Relaxed structures: SrLiFeO3

The amount of F in SrLiFeO3 was varied, by putting it in place of one O atom (site 4 of 4) in cells of 24 and 12 atoms. In each cell the atoms and the lattice relaxed.

F substituting for O (site 4 of 4) in SrLiFeO3 (P2/m), 8.33% F, spin-polarized, relaxed in PBEsol (VASP):
{"group": "C2/m", "cell": {"a": 11.917, "b": 6.915, "c": 8.185, "beta": 115.22}, "sites": [["F", "2c", 0, 0, 0.5], ["Fe", "4i", 0.1257, 0, 0.0845], ["Fe", "4i", 0.1287, 0.5, 0.0901], ["Li", "4i", 0.1305, 0.5, 0.4263], ["Li", "4i", 0.1358, 0, 0.423], ["O", "2d", 0, 0.5, 0.5], ["O", "4i", 0.0031, 0, 0.846], ["O", "4i", 0.0048, 0.5, 0.8533], ["O", "4i", 0.2403, 0, 0.3114], ["O", "4i", 0.2447, 0.5, 0.3194], ["O", "4i", 0.25, 0, 0.9994], ["Sr", "8j", 0.1236, 0.2574, 0.7489]]}

F substituting for O (site 4 of 4) in SrLiFeO3 (P2/m), 16.7% F, spin-polarized, relaxed in PBEsol (VASP):
12
Lattice="0 -3.4861 0 -5.9533 0 -0.0334 2.4617 0 -7.3435" pbc="T T T"
O 2.448 -3.481 -7.332
Fe -1.723 -3.481 -6.728
O 0.043 -3.481 -6.187
Sr 1.854 -1.738 -5.569
O -2.365 -3.481 -5.024
Li -0.683 -3.481 -4.257
F 1.217 -3.481 -3.66
Li -2.837 -3.481 -3.095
O -1.155 -3.481 -2.33
Sr 0.581 -1.738 -1.75
O -3.563 -3.481 -1.166
Fe -1.795 -3.481 -0.625
